Computed properties of Hf3ZrAs4O2 (Amm2)

This crystal was modelled from Zr2N2O (C2/m) by replacing 75% of the Zr by Hf in an ordered pattern, then replacing N by As.

Structure relaxed by r2SCAN in the program VASP. Relaxed separately: PBEsol (VASP) and the machine-learned potential MACE-MPA-0.

Computing times, on virtual CPUs of a shared Intel Xeon server
Method | k-points | One run
r2SCAN (VASP) | 5×5×5 | 4.3 min on 2 CPUs
PBEsol (VASP) | 5×5×5 | 4 min on 1 CPU
rSCAN (VASP) | 5×5×5 | 5.9 min on 2 CPUs
HSE06 (VASP) | 6×6×6 | 40 min on 16 CPUs
N12-SX (VASP) | 3×3×3 | 5.4 min on 16 CPUs
MACE-MPA-0 | n/a | under 1 s on 1 CPU
One run is the wall time to compute the 10-atom cell from scratch, at fixed geometry with those k-points, plus any analysis of its bands, orbitals and charges, which differs between methods. HSE06 (VASP) takes its exact exchange from every second k-point along each axis.

The cell's proportions changed by 33% as it relaxed. A machine-learned potential finds that this structure, once disturbed, distorts and gains at least 21 meV per atom. The density of states is a broadened average over interpolated bands, and can be 20% or more from the value at the Fermi level itself.

Orthorhombic, Amm2 (No. 38), with a = 7.221 Å, b = 7.223 Å, c = 10.588 Å
As 8f (0.248, 0.251, 0.2486)
O 2a (0, 0, 0.9999), 2b (1/2, 0, 0.5028)
Hf 2a (0, 0, 0.1794), 2b (1/2, 0, 0.6819), 2a (0, 0, 0.8202)
Zr 2b (1/2, 0, 0.3212)

At 0 K, MACE-MPA-0 finds no imaginary vibration in a supercell of 80 atoms.

Formation energy (eV/atom): r2SCAN gives −1.627, PBEsol gives −1.380, MACE-MPA-0 gives −1.415
Volume per atom (Å³): r2SCAN gives 27.61, PBEsol gives 27.10, MACE-MPA-0 gives 28.26
Bulk modulus (GPa): MACE-MPA-0 gives 63
Density of states at E_F (states/eV per atom): r2SCAN gives 0.12, PBEsol gives 0.16

It has no band gap in r2SCAN, and the states at the Fermi level are mainly As p. It has none in HSE06 either.